Relaxed structures: InGa2Sn

One point defect at a time was put into InGa2Sn: Ga vacancy (8-fold site); Sn vacancy. The perfect cell has 32 atoms. Its lattice was held, and the atoms relaxed.

InGa2Sn (P4/nmm), relaxed in PBEsol:
{"group": "P4/nmm", "origin": 2, "cell": {"a": 4.914, "c": 7.394}, "sites": [["Ga", "2b", 0.25, 0.75, 0.5], ["Ga", "2c", 0.25, 0.25, 0.2779], ["In", "2a", 0.25, 0.75, 0], ["Sn", "2c", 0.25, 0.25, 0.722]]}

InGa2Sn (P4/nmm), relaxed in r2SCAN:
{"group": "P4/nmm", "origin": 2, "cell": {"a": 4.954, "c": 7.477}, "sites": [["Ga", "2b", 0.25, 0.75, 0.5], ["Ga", "2c", 0.25, 0.25, 0.2825], ["In", "2a", 0.25, 0.75, 0], ["Sn", "2c", 0.25, 0.25, 0.7184]]}

A neutral Ga vacancy (8-fold site) in InGa2Sn (P4/nmm), 32-atom cell, relaxed in PBEsol:
{"group": "I-4m2", "cell": {"a": 9.829, "c": 14.788}, "sites": [["Ga", "2b", 0, 0, 0.5], ["Ga", "4f", 0, 0.5, 0.5029], ["Ga", "8g", 0.248, 0.248, 0.5], ["Ga", "8i", 0, 0.2489, 0.1084], ["Ga", "8i", 0, 0.2503, 0.6104], ["In", "2c", 0, 0.5, 0.25], ["In", "2d", 0, 0.5, 0.75], ["In", "4e", 0, 0, 0.2486], ["In", "8h", 0.2459, 0.2541, 0.75], ["Sn", "8i", 0, 0.2439, 0.8944], ["Sn", "8i", 0, 0.2535, 0.3875]]}

A neutral Ga vacancy (8-fold site) in InGa2Sn (P4/nmm), 32-atom cell, relaxed in r2SCAN:
{"group": "I-4m2", "cell": {"a": 9.908, "c": 14.955}, "sites": [["Ga", "2c", 0, 0.5, 0.25], ["Ga", "4e", 0, 0, 0.2455], ["Ga", "8h", 0.248, 0.252, 0.75], ["Ga", "8i", 0, 0.2446, 0.8557], ["Ga", "8i", 0, 0.252, 0.3562], ["In", "2a", 0, 0, 0], ["In", "2b", 0, 0, 0.5], ["In", "4f", 0, 0.5, 0.5157], ["In", "8g", 0.2474, 0.2474, 0.5], ["Sn", "8i", 0, 0.2402, 0.6438], ["Sn", "8i", 0, 0.2527, 0.1394]]}

A neutral Sn vacancy in InGa2Sn (P4/nmm), 32-atom cell, relaxed in PBEsol:
{"group": "I4mm", "cell": {"a": 9.829, "c": 14.788}, "sites": [["Ga", "2a", 0, 0, 0.1085], ["Ga", "2a", 0, 0, 0.6207], ["Ga", "4b", 0, 0.5, 0.1128], ["Ga", "8c", 0.2372, 0.2372, 0.8922], ["Ga", "8d", 0, 0.2026, 0.4675], ["Ga", "8d", 0, 0.2469, 0.0137], ["In", "8d", 0, 0.2381, 0.2534], ["In", "8d", 0, 0.264, 0.7548], ["Sn", "2a", 0, 0, 0.8881], ["Sn", "4b", 0, 0.5, 0.4062], ["Sn", "8c", 0.2342, 0.2342, 0.6068]]}
